TiPtNi (Imm2)

This crystal was built from VPtNi (Imm2; itself made from VNi2 by substitution) by replacing V by Ti.

Method
PBEsol: plane-wave DFT (VASP), gave the structure
PET-OMat-S: machine-learned potential, relaxed for itself

Computing times, on virtual CPUs of a shared server
Method | k-points | One run
PBEsol (VASP) | 13×13×13 | 2.2 min on 1 CPU
PET-OMat-S | n/a | under 1 s on 1 CPU
One run is the wall time to compute the 3-atom cell from scratch, at fixed geometry with those k-points, plus any analysis of its bands, orbitals and charges, which differs between methods.

The density of states is a broadened average over interpolated bands, and can be 20% or more from the value at the Fermi level itself. The properties listed below are for a state with no moment on Ni. The Fermi velocity is from interpolated bands, which at times puts it 10 to 20% too low.

Properties
Property | PBEsol | PET-OMat-S
Formation energy (eV/atom) | −0.701 | −0.689
Volume per atom (Å³) | 13.48 | 13.98
Bulk modulus (GPa) | n/a | 188
Density of states at E_F (states/eV per atom) | 0.69 | n/a
Mean Fermi velocity (10⁵ m/s) | 3.2 | n/a

It has no band gap in PBEsol, and the states at the Fermi level are mainly Ti d and Ni d.

Stability
At 0 K, PET-OMat-S finds no imaginary vibration in a supercell of 24 atoms.

Structure
The crystal is orthorhombic (Imm2). Its primitive cell in extended XYZ format, in Å:
3
Lattice="2.7983 0 0 0 3.5382 0 -1.3991 -1.7691 4.0847" pbc="T T T"
Ti 0 0 0.045
Ni 1.399 1.769 1.318
Pt 0 0 2.721